Relaxed structures: Cd4SSeTe2

Biaxial strain was applied to Cd4SSeTe2 in the (0001) plane. Positive strain is tensile. Indices refer to the conventional cell of the ordered crystal (P3m1). The atoms and the rest of the lattice relaxed, so that the only stress is the imposed one.

Cd4SSeTe2 (P3m1), relaxed in WC (Quantum ESPRESSO):
{"group": "P3m1", "cell": {"a": 4.401, "c": 14.388}, "sites": [["Cd", "1b", "1/3", "2/3", 0.5015], ["Cd", "1b", "1/3", "2/3", 0.9932], ["Cd", "1c", "2/3", "1/3", 0.2313], ["Cd", "1c", "2/3", "1/3", 0.7736], ["S", "1b", "1/3", "2/3", 0.8173], ["Se", "1c", "2/3", "1/3", 0.0486], ["Te", "1b", "1/3", "2/3", 0.3072], ["Te", "1c", "2/3", "1/3", 0.5773]]}

Cd4SSeTe2 (P3m1), -1.5% biaxial strain in the (0001) plane, relaxed in r2SCAN (VASP):
{"group": "P3m1", "cell": {"a": 4.381, "c": 14.702}, "sites": [["Cd", "1b", "1/3", "2/3", 0.5001], ["Cd", "1b", "1/3", "2/3", 0.9922], ["Cd", "1c", "2/3", "1/3", 0.2308], ["Cd", "1c", "2/3", "1/3", 0.7711], ["S", "1b", "1/3", "2/3", 0.8187], ["Se", "1c", "2/3", "1/3", 0.0506], ["Te", "1b", "1/3", "2/3", 0.3086], ["Te", "1c", "2/3", "1/3", 0.578]]}

Cd4SSeTe2 (P3m1), -1.5% biaxial strain in the (0001) plane, relaxed in PBE (GPAW):
{"group": "P3m1", "cell": {"a": 4.407, "c": 14.788}, "sites": [["Cd", "1b", "1/3", "2/3", 0.5001], ["Cd", "1b", "1/3", "2/3", 0.9921], ["Cd", "1c", "2/3", "1/3", 0.2316], ["Cd", "1c", "2/3", "1/3", 0.7703], ["S", "1b", "1/3", "2/3", 0.8187], ["Se", "1c", "2/3", "1/3", 0.0512], ["Te", "1b", "1/3", "2/3", 0.3087], ["Te", "1c", "2/3", "1/3", 0.5774]]}

Cd4SSeTe2 (P3m1), -1.5% biaxial strain in the (0001) plane, relaxed in WC (Quantum ESPRESSO):
{"group": "P3m1", "cell": {"a": 4.336, "c": 14.593}, "sites": [["Cd", "1b", "1/3", "2/3", 0.4997], ["Cd", "1b", "1/3", "2/3", 0.9918], ["Cd", "1c", "2/3", "1/3", 0.2298], ["Cd", "1c", "2/3", "1/3", 0.772], ["S", "1b", "1/3", "2/3", 0.8186], ["Se", "1c", "2/3", "1/3", 0.0504], ["Te", "1b", "1/3", "2/3", 0.3089], ["Te", "1c", "2/3", "1/3", 0.5788]]}

Cd4SSeTe2 (P3m1), -0.75% biaxial strain in the (0001) plane, relaxed in r2SCAN (VASP):
{"group": "P3m1", "cell": {"a": 4.414, "c": 14.607}, "sites": [["Cd", "1b", "1/3", "2/3", 0.5009], ["Cd", "1b", "1/3", "2/3", 0.9928], ["Cd", "1c", "2/3", "1/3", 0.2314], ["Cd", "1c", "2/3", "1/3", 0.7719], ["S", "1b", "1/3", "2/3", 0.8181], ["Se", "1c", "2/3", "1/3", 0.0497], ["Te", "1b", "1/3", "2/3", 0.3078], ["Te", "1c", "2/3", "1/3", 0.5774]]}

Cd4SSeTe2 (P3m1), -0.75% biaxial strain in the (0001) plane, relaxed in PBE (GPAW):
{"group": "P3m1", "cell": {"a": 4.44, "c": 14.7}, "sites": [["Cd", "1b", "1/3", "2/3", 0.5009], ["Cd", "1b", "1/3", "2/3", 0.9927], ["Cd", "1c", "2/3", "1/3", 0.2322], ["Cd", "1c", "2/3", "1/3", 0.771], ["S", "1b", "1/3", "2/3", 0.8181], ["Se", "1c", "2/3", "1/3", 0.0504], ["Te", "1b", "1/3", "2/3", 0.308], ["Te", "1c", "2/3", "1/3", 0.5767]]}

Cd4SSeTe2 (P3m1), -0.75% biaxial strain in the (0001) plane, relaxed in WC (Quantum ESPRESSO):
{"group": "P3m1", "cell": {"a": 4.369, "c": 14.491}, "sites": [["Cd", "1b", "1/3", "2/3", 0.5006], ["Cd", "1b", "1/3", "2/3", 0.9925], ["Cd", "1c", "2/3", "1/3", 0.2306], ["Cd", "1c", "2/3", "1/3", 0.7729], ["S", "1b", "1/3", "2/3", 0.8179], ["Se", "1c", "2/3", "1/3", 0.0495], ["Te", "1b", "1/3", "2/3", 0.3081], ["Te", "1c", "2/3", "1/3", 0.5781]]}

Cd4SSeTe2 (P3m1), +0.75% biaxial strain in the (0001) plane, relaxed in r2SCAN (VASP):
{"group": "P3m1", "cell": {"a": 4.481, "c": 14.417}, "sites": [["Cd", "1b", "1/3", "2/3", 0.5026], ["Cd", "1b", "1/3", "2/3", 0.994], ["Cd", "1c", "2/3", "1/3", 0.2327], ["Cd", "1c", "2/3", "1/3", 0.7736], ["S", "1b", "1/3", "2/3", 0.8169], ["Se", "1c", "2/3", "1/3", 0.048], ["Te", "1b", "1/3", "2/3", 0.3062], ["Te", "1c", "2/3", "1/3", 0.576]]}

Cd4SSeTe2 (P3m1), +0.75% biaxial strain in the (0001) plane, relaxed in PBE (GPAW):
{"group": "P3m1", "cell": {"a": 4.508, "c": 14.524}, "sites": [["Cd", "1b", "1/3", "2/3", 0.5024], ["Cd", "1b", "1/3", "2/3", 0.9938], ["Cd", "1c", "2/3", "1/3", 0.2334], ["Cd", "1c", "2/3", "1/3", 0.7724], ["S", "1b", "1/3", "2/3", 0.8171], ["Se", "1c", "2/3", "1/3", 0.0489], ["Te", "1b", "1/3", "2/3", 0.3065], ["Te", "1c", "2/3", "1/3", 0.5754]]}

Cd4SSeTe2 (P3m1), +0.75% biaxial strain in the (0001) plane, relaxed in WC (Quantum ESPRESSO):
{"group": "P3m1", "cell": {"a": 4.435, "c": 14.286}, "sites": [["Cd", "1b", "1/3", "2/3", 0.5024], ["Cd", "1b", "1/3", "2/3", 0.9939], ["Cd", "1c", "2/3", "1/3", 0.2321], ["Cd", "1c", "2/3", "1/3", 0.7744], ["S", "1b", "1/3", "2/3", 0.8166], ["Se", "1c", "2/3", "1/3", 0.0477], ["Te", "1b", "1/3", "2/3", 0.3063], ["Te", "1c", "2/3", "1/3", 0.5766]]}

Cd4SSeTe2 (P3m1), +1.5% biaxial strain in the (0001) plane, relaxed in r2SCAN (VASP):
{"group": "P3m1", "cell": {"a": 4.514, "c": 14.322}, "sites": [["Cd", "1b", "1/3", "2/3", 0.5035], ["Cd", "1b", "1/3", "2/3", 0.9946], ["Cd", "1c", "2/3", "1/3", 0.2333], ["Cd", "1c", "2/3", "1/3", 0.7745], ["S", "1b", "1/3", "2/3", 0.8163], ["Se", "1c", "2/3", "1/3", 0.0471], ["Te", "1b", "1/3", "2/3", 0.3054], ["Te", "1c", "2/3", "1/3", 0.5754]]}

Cd4SSeTe2 (P3m1), +1.5% biaxial strain in the (0001) plane, relaxed in PBE (GPAW):
{"group": "P3m1", "cell": {"a": 4.541, "c": 14.437}, "sites": [["Cd", "1b", "1/3", "2/3", 0.5032], ["Cd", "1b", "1/3", "2/3", 0.9943], ["Cd", "1c", "2/3", "1/3", 0.234], ["Cd", "1c", "2/3", "1/3", 0.7731], ["S", "1b", "1/3", "2/3", 0.8166], ["Se", "1c", "2/3", "1/3", 0.0482], ["Te", "1b", "1/3", "2/3", 0.3058], ["Te", "1c", "2/3", "1/3", 0.5748]]}

Cd4SSeTe2 (P3m1), +1.5% biaxial strain in the (0001) plane, relaxed in WC (Quantum ESPRESSO):
{"group": "P3m1", "cell": {"a": 4.468, "c": 14.183}, "sites": [["Cd", "1b", "1/3", "2/3", 0.5033], ["Cd", "1b", "1/3", "2/3", 0.9946], ["Cd", "1c", "2/3", "1/3", 0.2328], ["Cd", "1c", "2/3", "1/3", 0.7753], ["S", "1b", "1/3", "2/3", 0.816], ["Se", "1c", "2/3", "1/3", 0.0467], ["Te", "1b", "1/3", "2/3", 0.3055], ["Te", "1c", "2/3", "1/3", 0.5759]]}

Cd4SSeTe2 (P3m1), +1.5% biaxial strain in the (0001) plane, other dimensions held, relaxed in r2SCAN (VASP):
{"group": "P3m1", "cell": {"a": 4.514, "c": 14.512}, "sites": [["Cd", "1b", "1/3", "2/3", 0.5027], ["Cd", "1b", "1/3", "2/3", 0.994], ["Cd", "1c", "2/3", "1/3", 0.2329], ["Cd", "1c", "2/3", "1/3", 0.7732], ["S", "1b", "1/3", "2/3", 0.8172], ["Se", "1c", "2/3", "1/3", 0.0483], ["Te", "1b", "1/3", "2/3", 0.3061], ["Te", "1c", "2/3", "1/3", 0.5756]]}

Cd4SSeTe2 (P3m1), +1.5% biaxial strain in the (0001) plane, other dimensions held, relaxed in PBE (GPAW):
{"group": "P3m1", "cell": {"a": 4.541, "c": 14.612}, "sites": [["Cd", "1b", "1/3", "2/3", 0.5025], ["Cd", "1b", "1/3", "2/3", 0.9938], ["Cd", "1c", "2/3", "1/3", 0.2337], ["Cd", "1c", "2/3", "1/3", 0.7721], ["S", "1b", "1/3", "2/3", 0.8173], ["Se", "1c", "2/3", "1/3", 0.0492], ["Te", "1b", "1/3", "2/3", 0.3063], ["Te", "1c", "2/3", "1/3", 0.575]]}

Cd4SSeTe2 (P3m1), +1.5% biaxial strain in the (0001) plane, other dimensions held, relaxed in WC (Quantum ESPRESSO):
{"group": "P3m1", "cell": {"a": 4.468, "c": 14.389}, "sites": [["Cd", "1b", "1/3", "2/3", 0.5024], ["Cd", "1b", "1/3", "2/3", 0.9939], ["Cd", "1c", "2/3", "1/3", 0.2323], ["Cd", "1c", "2/3", "1/3", 0.7739], ["S", "1b", "1/3", "2/3", 0.817], ["Se", "1c", "2/3", "1/3", 0.0481], ["Te", "1b", "1/3", "2/3", 0.3062], ["Te", "1c", "2/3", "1/3", 0.5761]]}
